Relaxed structures: SnGeBi4Se8

In a sheet of SnGeBi4Se8, every Bi atom was replaced by As or Sb. Each began in the structure of SnGeBi4Se8, and the atoms and the in-plane lattice relaxed within its symmetry.

A sheet of SnGeBi4Se8, relaxed in PBE+D3(BJ) (GPAW):
14
Lattice="7.0805 0 0 0 4.09 0 0 0 23.6205" pbc="T T F"
Se 7.079 0 6.462
Se 3.533 2.045 6.466
Bi 2.356 0 8.054
Bi 5.898 2.045 8.054
Se 4.721 0 10.011
Se 1.172 2.045 10.02
Bi 7.075 0 11.946
Bi 3.541 2.045 11.935
Se 2.361 0 13.561
Se 5.893 2.045 13.571
Ge 4.747 0 15.828
Sn 1.18 2.045 15.794
Se 3.652 2.045 17.114
Se 6.979 0 17.175

A sheet of SnGeBi4Se8, relaxed in PBEsol+D3(BJ) (VASP):
14
Lattice="6.9774 0 0 0 4.0329 0 0 0 23.6205" pbc="T T F"
Se 6.974 0 6.514
Se 3.481 2.016 6.517
Bi 2.321 0 8.107
Bi 5.811 2.016 8.11
Se 4.65 0 10.044
Se 1.157 2.016 10.05
Bi 3.49 2.016 11.949
Bi 6.973 0 11.951
Se 2.322 0 13.583
Se 5.814 2.016 13.585
Sn 1.166 2.016 15.699
Ge 4.673 0 15.753
Se 3.588 2.016 17.041
Se 6.889 0 17.088

A sheet of SnGeBi4Se8, relaxed in LDA (SIESTA):
14
Lattice="7.0638 0 0 0 4.0796 0 0 0 23.6205" pbc="T T F"
Se 0 0 6.497
Se 3.525 2.04 6.503
Bi 2.351 0 8.09
Bi 5.885 2.04 8.087
Se 4.712 0 10.035
Se 1.168 2.04 10.045
Bi 3.531 2.04 11.947
Bi 7.056 0 11.963
Se 2.358 0 13.584
Se 5.873 2.04 13.599
Ge 4.735 0 15.739
Sn 1.177 2.04 15.753
Se 3.663 2.04 17.033
Se 6.943 0 17.114

A sheet of SnGeAs4Se8, relaxed in PBE+D3(BJ) (GPAW):
14
Lattice="6.6272 0 0 0 3.8192 0 0 0 22.5282" pbc="T T F"
Se 0.009 0 6.324
Se 3.303 1.91 6.296
As 2.192 0 7.659
As 5.551 1.91 7.821
Se 4.434 0 9.49
Se 1.084 1.91 9.471
As 6.587 0 11.097
As 3.326 1.91 11.259
Se 5.506 1.91 12.64
Se 2.208 0 12.67
Sn 1.112 1.91 14.974
Ge 4.437 0 15.099
Se 6.58 0 16.52
Se 3.376 1.91 16.499

A sheet of SnGeAs4Se8, relaxed in PBEsol+D3(BJ) (VASP):
14
Lattice="6.545 0 0 0 3.7706 0 0 0 22.5282" pbc="T T F"
Se 0.007 0 6.432
Se 3.271 1.885 6.422
As 2.188 0 7.809
As 5.48 1.885 7.887
Se 4.371 0 9.559
Se 1.08 1.885 9.558
As 6.524 0 11.196
As 3.28 1.885 11.254
Se 2.191 0 12.706
Se 5.431 1.885 12.709
Sn 1.081 1.885 14.822
Ge 4.376 0 14.859
Se 6.45 0 16.337
Se 3.359 1.885 16.268

A sheet of SnGeAs4Se8, relaxed in LDA (SIESTA):
14
Lattice="6.645 0 0 0 3.8357 0 0 0 22.5282" pbc="T T F"
Se 3.315 1.918 6.345
Se 0.002 0 6.352
As 2.212 0 7.744
As 5.552 1.918 7.81
Se 4.436 0 9.527
Se 1.093 1.918 9.527
As 6.626 0 11.199
As 3.328 1.918 11.255
Se 2.222 0 12.717
Se 5.516 1.918 12.718
Ge 4.451 0 14.948
Sn 1.106 1.918 14.908
Se 6.561 0 16.416
Se 3.416 1.918 16.351

A sheet of SnGeSb4Se8, relaxed in PBE+D3(BJ) (GPAW):
14
Lattice="6.9191 0 0 0 3.9933 0 0 0 23.0612" pbc="T T F"
Se 0.003 0 6.254
Se 3.453 1.997 6.251
Sb 2.305 0 7.802
Sb 5.768 1.997 7.822
Se 4.616 0 9.699
Se 1.145 1.997 9.703
Sb 6.911 0 11.559
Sb 3.461 1.997 11.565
Se 2.309 0 13.16
Se 5.754 1.997 13.164
Sn 1.152 1.997 15.416
Ge 4.633 0 15.481
Se 3.551 1.997 16.816
Se 6.833 0 16.863

A sheet of SnGeSb4Se8, relaxed in PBEsol+D3(BJ) (VASP):
14
Lattice="6.8314 0 0 0 3.9415 0 0 0 23.0612" pbc="T T F"
Se 0.003 0 6.32
Se 3.412 1.971 6.318
Sb 2.279 0 7.872
Sb 5.696 1.971 7.884
Se 4.557 0 9.745
Se 1.133 1.971 9.751
Sb 6.825 0 11.592
Sb 3.417 1.971 11.588
Se 2.281 0 13.197
Se 5.682 1.971 13.203
Sn 1.134 1.971 15.306
Ge 4.57 0 15.351
Se 6.735 0 16.743
Se 3.512 1.971 16.686

A sheet of SnGeSb4Se8, relaxed in LDA (SIESTA):
14
Lattice="6.9293 0 0 0 3.999 0 0 0 23.0612" pbc="T T F"
Se 0.003 0 6.282
Se 3.459 2 6.283
Sb 2.309 0 7.839
Sb 5.776 2 7.846
Se 4.623 0 9.727
Se 1.146 2 9.737
Sb 6.922 0 11.598
Sb 3.466 2 11.586
Se 2.318 0 13.197
Se 5.758 2 13.211
Ge 4.64 0 15.376
Sn 1.15 2 15.375
Se 3.581 2 16.71
Se 6.817 0 16.788
